Relaxed structures: GaAl2Sb3

A uniaxial stress strained GaAl2Sb3 along [010]. Positive strain is tensile. Indices refer to the conventional cell of the ordered crystal (Imm2). On the cubic axes of the simpler crystal in which Al and Ga aren't told apart, [010] is of the type <110>. The atoms and the rest of the lattice relaxed, so that the only stress is the imposed one.

GaAl2Sb3 (Imm2), +0.75% uniaxial strain along [010], relaxed in PBEsol (VASP):
{"group": "Imm2", "cell": {"a": 4.354, "b": 13.147, "c": 6.121}, "sites": [["Al", "4d", 0, 0.1665, 0.0005], ["Ga", "2b", 0, 0.5, 0.0004], ["Sb", "2a", 0, 0, 0.252], ["Sb", "4d", 0, 0.3343, 0.2483]]}

GaAl2Sb3 (Imm2), +1.5% uniaxial strain along [010], relaxed in PBEsol (VASP):
{"group": "Imm2", "cell": {"a": 4.352, "b": 13.245, "c": 6.098}, "sites": [["Al", "4d", 0, 0.1665, 0.0011], ["Ga", "2b", 0, 0.5, 0.0008], ["Sb", "2a", 0, 0, 0.2513], ["Sb", "4d", 0, 0.3343, 0.2478]]}

GaAl2Sb3 (Imm2), +2.25% uniaxial strain along [010], relaxed in PBEsol (VASP):
{"group": "Imm2", "cell": {"a": 4.351, "b": 13.343, "c": 6.076}, "sites": [["Al", "4d", 0, 0.1666, 0.9982], ["Ga", "2b", 0, 0.5, 0.9987], ["Sb", "2a", 0, 0, 0.7494], ["Sb", "4d", 0, 0.3344, 0.7527]]}

GaAl2Sb3 (Imm2), +2.25% uniaxial strain along [010], other dimensions held, relaxed in PBEsol (VASP):
{"group": "Imm2", "cell": {"a": 4.355, "b": 13.343, "c": 6.143}, "sites": [["Al", "4d", 0, 0.1665, 0.9984], ["Ga", "2b", 0, 0.5, 0.9987], ["Sb", "2a", 0, 0, 0.7492], ["Sb", "4d", 0, 0.3343, 0.7526]]}
